Monoclinic WSn2S6 from first principles

WSn2S6 was modelled from WV2S6 (C2/m) by replacing V by Sn.

How was it computed?
VASP relaxed the cell in r2SCAN+rVV10, with PBE PAW potentials (S, Sn_d, W_sv), a 500 eV cutoff, Gaussian smearing of 0.1 eV. That geometry also served for HLE17 (VASP). A copy was also relaxed with rev-vdW-DF2 (VASP).

Computing times, on virtual CPUs of a shared Intel Xeon server
Method | k-points | One run
r2SCAN+rVV10 (VASP) | 10×5×10 | 4.4 min on 16 CPUs
rev-vdW-DF2 (VASP) | 10×5×10 | 3.1 min on 12 CPUs
HLE17 (VASP) | 10×5×10 | 7.5 min on 6 CPUs
One run is the wall time to compute the 9-atom cell from scratch, at fixed geometry with those k-points, plus any analysis of its bands, orbitals and charges, which differs between methods.

A machine-learned potential finds that this structure, once disturbed, distorts and gains at least 17 meV per atom. The formation energy's elemental references include the S8 molecule. HLE17 is the meta-GGA TPSS with its exchange raised by a quarter and its correlation halved, for band gaps. The density of states is a broadened average over interpolated bands, and can be 20% or more from the value at the Fermi level itself.

What does the calculation predict?
Formation energy (eV/atom): r2SCAN+rVV10 gives −0.522, rev-vdW-DF2 gives −0.489
Volume per atom (Å³): r2SCAN+rVV10 gives 22.33, rev-vdW-DF2 gives 22.36
Density of states at E_F (states/eV per atom): r2SCAN+rVV10 gives 0.47, rev-vdW-DF2 gives 0.53, HLE17 gives 0.54

It has no band gap in r2SCAN+rVV10, and the states at the Fermi level are mainly W d and S p.

Where are the atoms?
data_WSn2S6
_symmetry_space_group_name_H-M 'C2/m'
_symmetry_Int_Tables_number 12
_cell_length_a 16.06
_cell_length_b 3.526
_cell_length_c 7.252
_cell_angle_alpha 90
_cell_angle_beta 101.76
_cell_angle_gamma 90
loop_
_atom_site_label
_atom_site_fract_x
_atom_site_fract_y
_atom_site_fract_z
S1 0.1513 0 0.0743
S2 0.1702 0 0.5956
S3 0.5001 0 0.237
Sn1 0.3353 0 0.6579
W1 0 0 0